Crystal record: Pd2CuZn (P4mm)

Pd2CuZn was modelled from Ir2CuZn (P4mm) by replacing Ir by Pd.

We optimised the atoms and lattice with plane-wave PBEsol in our DFT code, keeping the symmetry. For comparison we relaxed it with the machine-learned potential PET-MAD-S 1.6.

Computing times, on virtual CPUs of a shared AMD EPYC server
Method | k-points | One run
PBEsol (our DFT code) | 14×14×5 | 31 s on 1 CPU
OFR2 (VASP) | 14×14×5 | not given
r2SCAN+rVV10 (our DFT code) | 14×14×5 | 29 s on 1 CPU
PET-MAD-S 1.6 | n/a | under 1 s on 1 CPU
One run is the wall time to compute the 4-atom cell from scratch, at fixed geometry with those k-points, plus any analysis of its bands, orbitals and charges, which differs between methods.

A machine-learned potential finds that this structure, once disturbed, distorts and gains at least 27 meV per atom. PBEsol: This metal's shear constants change too much with the k-mesh or smearing to give. The plasma energy is the unscreened one, from the bands' slopes on the Fermi surface, which was sampled on a fine grid of its own, and not on the k-mesh. It is not the plasmon's energy, which is shifted by transitions between bands. Among metals that have been measured, Drude fits to optical data mostly come within 10% of such values for simple and noble metals. They are up to about 40% lower for transition metals and their compounds, and lower still for strongly correlated ones. The mean over directions is a root mean square. The product ρλ of resistivity and mean free path follows from the Fermi surface alone, which was sampled on a fine grid of its own, and not on the k-mesh. It assumes one mean free path λ for all electrons, and gives neither ρ nor λ by itself. The smaller it is, the less resistivity a thin film's or wire's surfaces add. As a guide to real films it is rough: among metals that have been measured, fits to resistivity against thickness match it for some, and are larger for most, at times tenfold. The mean over directions is a harmonic one.

{"space_group": "P4mm (No. 99)", "abc_angstrom": [2.888, 2.888, 6.406], "angles": [90, 90, 90], "sites": [["Cu", "1a", 0, 0, 0.5115], ["Zn", "1b", 0.5, 0.5, 0.7349], ["Pd", "1a", 0, 0, 0.9771], ["Pd", "1b", 0.5, 0.5, 0.2697]]}

At 0 K, PBEsol finds no imaginary vibration at the zone centre, though PET-MAD-S 1.6 finds almost no stiffness against one strain.

Formation energy (eV/atom): PBEsol gives −0.248, PET-MAD-S 1.6 gives −0.274
Volume per atom (Å³): PBEsol gives 13.36, PET-MAD-S 1.6 gives 13.75
Drude plasma energy (mean over directions), in eV: PBEsol gives 6.22
Resistivity times mean free path, ρλ (mean over directions), in 10⁻¹⁶ Ω m²: PBEsol gives 9.88

It has no band gap in PBEsol. The hybrid HSE06 in our DFT code has no result, as it relaxes the crystal to another structure.